Crystal record: Tl3ClBr2 (P-3m1)

This crystal was built from Cs3ClBr2 (P-3m1) by replacing Cs by Tl.

How was it computed?
Structure relaxed by HSE06 in our DFT code. Relaxed separately: r2SCAN (our DFT code), PBEsol+SOC (our DFT code) and the machine-learned potential MACE-MPA-0.

Computing times, on virtual CPUs of a shared AMD EPYC server
Method | k-points | One run
HSE06 (our DFT code) | 6×6×2 | 27 s on 2 CPUs
r2SCAN (our DFT code) | 6×6×2 | 12 s on 1 CPU
PBEsol+SOC (our DFT code) | 6×6×2 | 20 s on 1 CPU
MS2 (GPAW) | 6×6×2 | not given
TM (VASP) | 6×6×2 | not given
HSE06+BSE (VASP) | 6×6×2 | not given
MACE-MPA-0 | n/a | under 1 s on 1 CPU
One run is the wall time to compute the 6-atom cell from scratch, at fixed geometry with those k-points, plus any analysis of its bands, orbitals and charges, which differs between methods. The time of a method with +BSE in its name includes its semilocal bands and screening, but not the run whose gap it borrows.

The formation energy's elemental references include the Br2 molecule.

Where are the atoms?
data_Tl3ClBr2
_symmetry_space_group_name_H-M 'P-3m1'
_symmetry_Int_Tables_number 164
_cell_length_a 4.721
_cell_length_b 4.721
_cell_length_c 11.565
_cell_angle_alpha 90
_cell_angle_beta 90
_cell_angle_gamma 120
loop_
_atom_site_label
_atom_site_fract_x
_atom_site_fract_y
_atom_site_fract_z
Cl1 0 0 0.5
Br1 0.6667 0.3333 0.1713
Tl1 0 0 0
Tl2 0.3333 0.6667 0.3429

What is known of its stability?
At 0 K, HSE06 finds no imaginary vibration at the zone centre.

What does the calculation predict?
Band gap (eV): HSE06 gives 3.06, r2SCAN gives 2.55, PBEsol+SOC gives 1.62
Formation energy (eV/atom): HSE06 gives −1.007, r2SCAN gives −1.096, PBEsol+SOC gives −0.835, MACE-MPA-0 gives −1.047
Volume per atom (Å³): HSE06 gives 37.21, r2SCAN gives 35.93, PBEsol+SOC gives 33.71, MACE-MPA-0 gives 37.47
Bulk modulus (GPa): PBEsol+SOC gives 22, MACE-MPA-0 gives 18
Shear modulus (GPa): PBEsol+SOC gives 7, MACE-MPA-0 gives 6
Debye temperature from elasticity (K): PBEsol+SOC gives 109, MACE-MPA-0 gives 97

Excitons were added by the Bethe-Salpeter equation (HSE06+BSE, in VASP), on r2SCAN bands moved rigidly to the gap of HSE06. The equation's k-mesh and limited bands can put its refractive index 5% off, or 10% near the absorption edge. HSE06's gap is often 1 to 3 eV too narrow in a wide-gap crystal, and about 1 eV in a thin film, which puts the excitons too low by as much, and an index up to 15% too high. In HSE06+BSE, the mean refractive index at 589 nm is 2.57.